Relaxed structures: Ge3Si3N8

In Ge3Si3N8, every Si atom was replaced by Sn or Hf. Each began in the structure of Ge3Si3N8, and the atoms and the lattice relaxed within its symmetry.

Ge3Hf3N8 (P-6), relaxed in PBEsol (VASP):
{"group": "P-6", "cell": {"a": 8.5, "c": 3.245}, "sites": [["Ge", "3k", 0.1715, 0.7512, 0.5], ["Hf", "3j", 0.3979, 0.1598, 0], ["N", "1d", "1/3", "2/3", 0.5], ["N", "1e", "2/3", "1/3", 0], ["N", "3j", 0.0356, 0.6849, 0], ["N", "3k", 0.3114, 0.0011, 0.5]]}
